CrAsSe4 (P2/m)

The starting structure is that of CrPS4 (C2), with S replaced by Se and P replaced by As.

VASP relaxed the cell in rev-vdW-DF2, with PBE PAW potentials (Cr_pv, As, Se), a 500 eV cutoff, Gaussian smearing of 0.1 eV.

Computing times, on virtual CPUs of a shared server
Method | k-points | One run
rev-vdW-DF2 (VASP) | 7×10×6 | 3.2 min on 12 CPUs
One run is the wall time to compute the 6-atom cell from scratch, at fixed geometry with those k-points, plus any analysis of its bands, orbitals and charges, which differs between methods.

The density of states is a broadened average over interpolated bands, and can be 20% or more from the value at the Fermi level itself. The spins were started parallel, and another order may lie lower. The k-mesh alone can make changes of about 3% in the density of states, so its trend here is hardly resolved.

{"space_group": "P2/m (No. 10)", "abc_angstrom": [5.487, 3.59, 6.491], "angles": [90, 91.55, 90], "sites": [["Cr", "1a", 0, 0, 0], ["As", "1f", 0, 0.5, 0.5], ["Se", "2n", 0.7472, 0.5, 0.1511], ["Se", "2m", 0.2649, 0, 0.3103]]}

Formation energy (eV/atom): rev-vdW-DF2 gives −0.250
Spin moment per atom (μB): rev-vdW-DF2 gives 0.30
Volume per atom (Å³): rev-vdW-DF2 gives 21.30
Density of states at E_F (states/eV per atom): rev-vdW-DF2 gives 0.50

It has no band gap in rev-vdW-DF2, and the states at the Fermi level are mainly Se p and Cr d.